Relaxed structures: CaSiN2

One point defect at a time was put into CaSiN2: Si vacancy; Ca vacancy. The perfect cell has 64 atoms. Its lattice was held, and the atoms relaxed.

CaSiN2 (I-42d), relaxed in r2SCAN+D4:
{"group": "I-42d", "cell": {"a": 5.222, "c": 6.967}, "sites": [["Ca", "4a", 0, 0, 0], ["N", "8d", 0.1474, 0.25, 0.625], ["Si", "4b", 0, 0, 0.5]]}

A neutral Si vacancy in CaSiN2 (I-42d), 64-atom cell, spin-polarized, relaxed in r2SCAN:
{"group": "I-4", "cell": {"a": 10.46, "c": 14.016}, "sites": [["Ca", "2c", 0, 0.5, 0.25], ["Ca", "2d", 0, 0.5, 0.75], ["Ca", "4e", 0, 0, 0.2534], ["Ca", "8g", 0.0003, 0.7604, 0.8944], ["Ca", "8g", 0.0075, 0.7498, 0.3686], ["Ca", "8g", 0.2391, 0.2423, 0.4868], ["N", "8g", 0.0714, 0.6238, 0.5604], ["N", "8g", 0.0739, 0.1235, 0.5635], ["N", "8g", 0.0766, 0.6176, 0.0703], ["N", "8g", 0.0851, 0.153, 0.0599], ["N", "8g", 0.1217, 0.3206, 0.1955], ["N", "8g", 0.1247, 0.8215, 0.6821], ["N", "8g", 0.1267, 0.8258, 0.1871], ["N", "8g", 0.1303, 0.3265, 0.6828], ["Si", "2b", 0, 0, 0.5], ["Si", "4f", 0, 0.5, 0.0033], ["Si", "8g", 0.0037, 0.2525, 0.6235], ["Si", "8g", 0.0038, 0.7436, 0.1286], ["Si", "8g", 0.2449, 0.7483, 0.7484]]}

A neutral Si vacancy in CaSiN2 (I-42d), 64-atom cell, spin-polarized, relaxed in PBEsol (doubtful):
{"group": "I-4", "cell": {"a": 10.462, "c": 13.9}, "sites": [["Ca", "2c", 0, 0.5, 0.25], ["Ca", "2d", 0, 0.5, 0.75], ["Ca", "4e", 0, 0, 0.2547], ["Ca", "8g", 0.0008, 0.2359, 0.8963], ["Ca", "8g", 0.0064, 0.7507, 0.3693], ["Ca", "8g", 0.2396, 0.2428, 0.4899], ["N", "8g", 0.0741, 0.6239, 0.5595], ["N", "8g", 0.075, 0.1233, 0.5638], ["N", "8g", 0.079, 0.6176, 0.071], ["N", "8g", 0.085, 0.1511, 0.0586], ["N", "8g", 0.1228, 0.3208, 0.1928], ["N", "8g", 0.1249, 0.8229, 0.6823], ["N", "8g", 0.1267, 0.8272, 0.1895], ["N", "8g", 0.1305, 0.3295, 0.681], ["Si", "2b", 0, 0, 0.5], ["Si", "4f", 0, 0.5, 0.0037], ["Si", "8g", 0.003, 0.2531, 0.6231], ["Si", "8g", 0.0055, 0.7458, 0.1275], ["Si", "8g", 0.2438, 0.7475, 0.7495]]}

A neutral Si vacancy in CaSiN2 (I-42d), 64-atom cell, spin-polarized, relaxed in r2SCAN+D4:
{"group": "I-4", "cell": {"a": 10.444, "c": 13.935}, "sites": [["Ca", "2c", 0, 0.5, 0.25], ["Ca", "2d", 0, 0.5, 0.75], ["Ca", "4e", 0, 0, 0.2526], ["Ca", "8g", 0.0002, 0.7604, 0.8938], ["Ca", "8g", 0.0072, 0.7501, 0.3689], ["Ca", "8g", 0.2395, 0.2427, 0.4874], ["N", "8g", 0.0721, 0.6237, 0.5606], ["N", "8g", 0.0742, 0.1236, 0.5633], ["N", "8g", 0.077, 0.6176, 0.0701], ["N", "8g", 0.0847, 0.1521, 0.0598], ["N", "8g", 0.1219, 0.321, 0.195], ["N", "8g", 0.1245, 0.8222, 0.6825], ["N", "8g", 0.1269, 0.8259, 0.1873], ["N", "8g", 0.1303, 0.3271, 0.6827], ["Si", "2b", 0, 0, 0.5], ["Si", "4f", 0, 0.5, 0.003], ["Si", "8g", 0.0036, 0.2525, 0.6236], ["Si", "8g", 0.004, 0.7437, 0.1284], ["Si", "8g", 0.2448, 0.7484, 0.7486]]}

A neutral Ca vacancy in CaSiN2 (I-42d), 64-atom cell, spin-polarized, relaxed in r2SCAN:
{"group": "I-4", "cell": {"a": 10.46, "c": 14.016}, "sites": [["Ca", "2b", 0, 0, 0.5], ["Ca", "4f", 0, 0.5, 0.0222], ["Ca", "8g", 0.0006, 0.7458, 0.6307], ["Ca", "8g", 0.0082, 0.7822, 0.0957], ["Ca", "8g", 0.2388, 0.2569, 0.2445], ["N", "8g", 0.0724, 0.1292, 0.8069], ["N", "8g", 0.0729, 0.6283, 0.8073], ["N", "8g", 0.0734, 0.6174, 0.3207], ["N", "8g", 0.0734, 0.1248, 0.3132], ["N", "8g", 0.1209, 0.3222, 0.9418], ["N", "8g", 0.1234, 0.8254, 0.436], ["N", "8g", 0.1274, 0.8099, 0.935], ["N", "8g", 0.1291, 0.3194, 0.4344], ["Si", "2c", 0, 0.5, 0.25], ["Si", "2d", 0, 0.5, 0.75], ["Si", "4e", 0, 0, 0.2519], ["Si", "8g", 0.0007, 0.2501, 0.3742], ["Si", "8g", 0.0019, 0.251, 0.8724], ["Si", "8g", 0.2445, 0.7525, 0.4994]]}

A neutral Ca vacancy in CaSiN2 (I-42d), 64-atom cell, spin-polarized, relaxed in PBEsol:
{"group": "I-4", "cell": {"a": 10.462, "c": 13.9}, "sites": [["Ca", "2b", 0, 0, 0.5], ["Ca", "4f", 0, 0.5, 0.0217], ["Ca", "8g", 0.0008, 0.7458, 0.6311], ["Ca", "8g", 0.0085, 0.7824, 0.0954], ["Ca", "8g", 0.239, 0.2567, 0.2442], ["N", "8g", 0.0743, 0.1298, 0.8059], ["N", "8g", 0.0752, 0.6284, 0.807], ["N", "8g", 0.0754, 0.125, 0.3133], ["N", "8g", 0.0755, 0.6166, 0.3214], ["N", "8g", 0.121, 0.3241, 0.9417], ["N", "8g", 0.1237, 0.8274, 0.4356], ["N", "8g", 0.1269, 0.8124, 0.9353], ["N", "8g", 0.129, 0.3213, 0.4343], ["Si", "2c", 0, 0.5, 0.25], ["Si", "2d", 0, 0.5, 0.75], ["Si", "4e", 0, 0, 0.2521], ["Si", "8g", 0.0004, 0.2504, 0.3742], ["Si", "8g", 0.0017, 0.2511, 0.8722], ["Si", "8g", 0.2448, 0.7523, 0.4991]]}

A neutral Ca vacancy in CaSiN2 (I-42d), 64-atom cell, spin-polarized, relaxed in r2SCAN+D4:
{"group": "I-4", "cell": {"a": 10.444, "c": 13.935}, "sites": [["Ca", "2b", 0, 0, 0.5], ["Ca", "4f", 0, 0.5, 0.0213], ["Ca", "8g", 0.0004, 0.7462, 0.6307], ["Ca", "8g", 0.0075, 0.7813, 0.0966], ["Ca", "8g", 0.2392, 0.2567, 0.2451], ["N", "8g", 0.0728, 0.1292, 0.8068], ["N", "8g", 0.0734, 0.6283, 0.8074], ["N", "8g", 0.0736, 0.125, 0.3131], ["N", "8g", 0.0746, 0.6171, 0.3207], ["N", "8g", 0.1213, 0.3228, 0.9415], ["N", "8g", 0.1235, 0.8258, 0.4362], ["N", "8g", 0.1271, 0.8102, 0.9354], ["N", "8g", 0.129, 0.3201, 0.4341], ["Si", "2c", 0, 0.5, 0.25], ["Si", "2d", 0, 0.5, 0.75], ["Si", "4e", 0, 0, 0.2519], ["Si", "8g", 0.0002, 0.2504, 0.3741], ["Si", "8g", 0.002, 0.251, 0.8724], ["Si", "8g", 0.2447, 0.7526, 0.4997]]}
